Crystal record: Sr3Zr2S4Te3 (I4mm)

This crystal was built from Ba3Zr2S4Te3 (I4mm; itself made from Ba3Zr2S7 by substitution) by replacing Ba by Sr.

We optimised the atoms and lattice with plane-wave PBE in VASP, keeping the symmetry. For comparison we relaxed it with the machine-learned potential MACE-MPA-0.

Computing times, on virtual CPUs of a shared server
Method | k-points | One run
PBE (VASP) | 7×7×7 | 2 min on 8 CPUs
r2SCAN (VASP) | 7×7×7 | 6.3 min on 12 CPUs
MACE-MPA-0 | n/a | under 1 s on 1 CPU
One run is the wall time to compute the 12-atom cell from scratch, at fixed geometry with those k-points, plus any analysis of its bands, orbitals and charges, which differs between methods.

A machine-learned potential finds that this structure, once disturbed, distorts and gains at least 102 meV per atom. The density of states is a broadened average over interpolated bands, and can be 20% or more from the value at the Fermi level itself. The orbitals' densities at the program's own Fermi level add up to more than the PBE density of states. Two such values in three are over 10% too low, and some by half. The formation energy's elemental references include the S8 molecule.

The crystal is tetragonal (I4mm). Its primitive cell in POSCAR format:
Sr3Zr2S4Te3
1.0
0 -5.0139 0
-5.0139 0 0
2.507 -2.507 -14.7764
S Zr Te Sr
4 2 3 3
Direct
0.5974 0.9026 0.8051
0.0974 0.4026 0.8051
0.5134 0.4866 0.9731
0.6895 0.3105 0.621
0.4328 0.5672 0.1344
0.6089 0.3911 0.7823
0.2782 0.7218 0.4436
0.3906 0.1094 0.2188
0.8906 0.6094 0.2188
0.172 0.828 0.6559
0.7942 0.2058 0.4117
0.0349 0.9651 0.9302

Method | Formation energy (eV/atom) | Volume per atom (Å³) | Density of states within 0.4 eV of E_F (states/eV per atom)
PBE | −1.417 | 30.96 | 0.21
MACE-MPA-0 | −1.422 | 31.27 | n/a

It has no band gap in PBE, and the states at the Fermi level are mainly Te p and Zr d.

At 0 K, MACE-MPA-0 finds it unstable, with imaginary vibration at the zone centre (down to 27i cm⁻¹).